Relaxed structures: Hf3Ti2In

Hydrostatic pressure was applied to Hf3Ti2In. The atoms and the lattice relaxed at each pressure.

Hf3Ti2In (Cmmm), relaxed in MS-PBEl (VASP):
{"group": "Cmmm", "cell": {"a": 4.332, "b": 13.101, "c": 4.266}, "sites": [["Hf", "2a", 0, 0, 0], ["Hf", "4i", 0, 0.3308, 0], ["In", "2c", 0, 0.5, 0.5], ["Ti", "4j", 0, 0.1721, 0.5]]}

Hf3Ti2In (Cmmm), relaxed in r2SCAN+D3(BJ) (our DFT code):
{"group": "Cmmm", "cell": {"a": 4.324, "b": 13.253, "c": 4.193}, "sites": [["Hf", "2a", 0, 0, 0], ["Hf", "4i", 0, 0.3311, 0], ["In", "2c", 0, 0.5, 0.5], ["Ti", "4j", 0, 0.1739, 0.5]]}

Hf3Ti2In (Cmmm), relaxed in HSE06 (our DFT code):
{"group": "Cmmm", "cell": {"a": 4.349, "b": 13.65, "c": 4.163}, "sites": [["Hf", "2a", 0, 0, 0], ["Hf", "4i", 0, 0.3303, 0], ["In", "2c", 0, 0.5, 0.5], ["Ti", "4j", 0, 0.1787, 0.5]]}

Hf3Ti2In (Cmmm), at 1.5 GPa, relaxed in r2SCAN (our DFT code):
{"group": "Cmmm", "cell": {"a": 4.328, "b": 13.252, "c": 4.204}, "sites": [["Hf", "2a", 0, 0, 0], ["Hf", "4i", 0, 0.331, 0], ["In", "2c", 0, 0.5, 0.5], ["Ti", "4j", 0, 0.1737, 0.5]]}

Hf3Ti2In (Cmmm), at 1.5 GPa, relaxed in PBEsol (our DFT code):
{"group": "Cmmm", "cell": {"a": 4.267, "b": 13.094, "c": 4.18}, "sites": [["Hf", "2a", 0, 0, 0], ["Hf", "4i", 0, 0.3312, 0], ["In", "2c", 0, 0.5, 0.5], ["Ti", "4j", 0, 0.1728, 0.5]]}

Hf3Ti2In (Cmmm), at 1.5 GPa, relaxed in MS-PBEl (VASP):
{"group": "Cmmm", "cell": {"a": 4.31, "b": 13.027, "c": 4.253}, "sites": [["Hf", "2a", 0, 0, 0], ["Hf", "4i", 0, 0.3309, 0], ["In", "2c", 0, 0.5, 0.5], ["Ti", "4j", 0, 0.1716, 0.5]]}

Hf3Ti2In (Cmmm), at 1.5 GPa, relaxed in r2SCAN+D3(BJ) (our DFT code):
{"group": "Cmmm", "cell": {"a": 4.305, "b": 13.183, "c": 4.179}, "sites": [["Hf", "2a", 0, 0, 0], ["Hf", "4i", 0, 0.3312, 0], ["In", "2c", 0, 0.5, 0.5], ["Ti", "4j", 0, 0.1735, 0.5]]}

Hf3Ti2In (Cmmm), at 1.5 GPa, relaxed in HSE06 (our DFT code):
{"group": "Cmmm", "cell": {"a": 4.331, "b": 13.556, "c": 4.153}, "sites": [["Hf", "2a", 0, 0, 0], ["Hf", "4i", 0, 0.3304, 0], ["In", "2c", 0, 0.5, 0.5], ["Ti", "4j", 0, 0.1782, 0.5]]}

Hf3Ti2In (Cmmm), at 3 GPa, relaxed in r2SCAN (our DFT code):
{"group": "Cmmm", "cell": {"a": 4.309, "b": 13.183, "c": 4.19}, "sites": [["Hf", "2a", 0, 0, 0], ["Hf", "4i", 0, 0.3311, 0], ["In", "2c", 0, 0.5, 0.5], ["Ti", "4j", 0, 0.1733, 0.5]]}

Hf3Ti2In (Cmmm), at 3 GPa, relaxed in PBEsol (our DFT code):
{"group": "Cmmm", "cell": {"a": 4.248, "b": 13.032, "c": 4.165}, "sites": [["Hf", "2a", 0, 0, 0], ["Hf", "4i", 0, 0.3313, 0], ["In", "2c", 0, 0.5, 0.5], ["Ti", "4j", 0, 0.1724, 0.5]]}

Hf3Ti2In (Cmmm), at 3 GPa, relaxed in MS-PBEl (VASP):
{"group": "Cmmm", "cell": {"a": 4.29, "b": 12.946, "c": 4.242}, "sites": [["Hf", "2a", 0, 0, 0], ["Hf", "4i", 0, 0.331, 0], ["In", "2c", 0, 0.5, 0.5], ["Ti", "4j", 0, 0.171, 0.5]]}

Hf3Ti2In (Cmmm), at 3 GPa, relaxed in r2SCAN+D3(BJ) (our DFT code):
{"group": "Cmmm", "cell": {"a": 4.286, "b": 13.117, "c": 4.165}, "sites": [["Hf", "2a", 0, 0, 0], ["Hf", "4i", 0, 0.3313, 0], ["In", "2c", 0, 0.5, 0.5], ["Ti", "4j", 0, 0.1732, 0.5]]}

Hf3Ti2In (Cmmm), at 3 GPa, relaxed in HSE06 (our DFT code):
{"group": "Cmmm", "cell": {"a": 4.314, "b": 13.469, "c": 4.143}, "sites": [["Hf", "2a", 0, 0, 0], ["Hf", "4i", 0, 0.3305, 0], ["In", "2c", 0, 0.5, 0.5], ["Ti", "4j", 0, 0.1778, 0.5]]}

Hf3Ti2In (Cmmm), at 6 GPa, relaxed in r2SCAN (our DFT code):
{"group": "Cmmm", "cell": {"a": 4.274, "b": 13.059, "c": 4.163}, "sites": [["Hf", "2a", 0, 0, 0], ["Hf", "4i", 0, 0.3313, 0], ["In", "2c", 0, 0.5, 0.5], ["Ti", "4j", 0, 0.1727, 0.5]]}

Hf3Ti2In (Cmmm), at 6 GPa, relaxed in PBEsol (our DFT code):
{"group": "Cmmm", "cell": {"a": 4.213, "b": 12.916, "c": 4.139}, "sites": [["Hf", "2a", 0, 0, 0], ["Hf", "4i", 0, 0.3315, 0], ["In", "2c", 0, 0.5, 0.5], ["Ti", "4j", 0, 0.1717, 0.5]]}

Hf3Ti2In (Cmmm), at 6 GPa, relaxed in MS-PBEl (VASP):
{"group": "Cmmm", "cell": {"a": 4.253, "b": 12.806, "c": 4.221}, "sites": [["Hf", "2a", 0, 0, 0], ["Hf", "4i", 0, 0.3311, 0], ["In", "2c", 0, 0.5, 0.5], ["Ti", "4j", 0, 0.1698, 0.5]]}

Hf3Ti2In (Cmmm), at 6 GPa, relaxed in r2SCAN+D3(BJ) (our DFT code):
{"group": "Cmmm", "cell": {"a": 4.251, "b": 12.993, "c": 4.141}, "sites": [["Hf", "2a", 0, 0, 0], ["Hf", "4i", 0, 0.3314, 0], ["In", "2c", 0, 0.5, 0.5], ["Ti", "4j", 0, 0.1725, 0.5]]}

Hf3Ti2In (Cmmm), at 6 GPa, relaxed in HSE06 (our DFT code):
{"group": "Cmmm", "cell": {"a": 4.284, "b": 13.334, "c": 4.115}, "sites": [["Hf", "2a", 0, 0, 0], ["Hf", "4i", 0, 0.3307, 0], ["In", "2c", 0, 0.5, 0.5], ["Ti", "4j", 0, 0.1772, 0.5]]}
